Trigonal NiBrI from first principles

The starting structure is that of NiI2 (R-3m), with 1/2 of the I replaced by Br in one ordered arrangement.

Method
PBE+D3(BJ): plane-wave DFT (VASP), gave the structure
MACE-MPA-0+D3(BJ): machine-learned potential, relaxed for itself
LDA: plane-wave DFT (Quantum ESPRESSO), at the PBE+D3(BJ) geometry

Computing times, on virtual CPUs of a shared server
Method | k-points | One run
PBE+D3(BJ) (VASP) | 8×8×8 | not given
LDA (Quantum ESPRESSO) | 8×8×8 | 3.6 min on 6 CPUs
MACE-MPA-0+D3(BJ) | n/a | under 1 s on 1 CPU
One run is the wall time to compute the 6-atom cell from scratch, at fixed geometry with those k-points, plus any analysis of its bands, orbitals and charges, which differs between methods.

Spin-orbit coupling is left out of the properties listed below, though the crystal holds I. The formation energy's elemental references include the Br2 molecule and the I2 molecule. Bulk NiBrI was computed with one antiparallel order, which can lower its symmetry. At its relaxed geometry under PBE+D3(BJ), the parallel order ends about 30 meV per magnetic atom higher, and no other order was tried.

Properties
Property | PBE+D3(BJ) | MACE-MPA-0+D3(BJ) | LDA
Band gap (eV) | 0.29 | n/a | 0.00
Formation energy (eV/atom) | −0.494 | −0.509 | n/a
Volume per atom (Å³) | 25.17 | 25.79 | n/a
Bulk modulus (GPa) | n/a | 23 | n/a

Stability
At 0 K, MACE-MPA-0+D3(BJ) finds no imaginary vibration in a supercell of 24 atoms.

Structure
The crystal is trigonal (R3m). Its 6-atom cell in POSCAR format:
NiBrI
1.0
-3.7827 0 0
-1.8914 3.276 0
-1.8914 -1.092 -12.1865
Ni Br I
2 2 2
Direct
0.0028 0.9986 0.9959
0.0028 0.4986 0.4959
0.7448 0.1276 0.3829
0.7448 0.6276 0.8829
0.2525 0.3738 0.1213
0.2525 0.8738 0.6213

Ni has 3 Br at 2.58 and 3 I at 2.67 Å.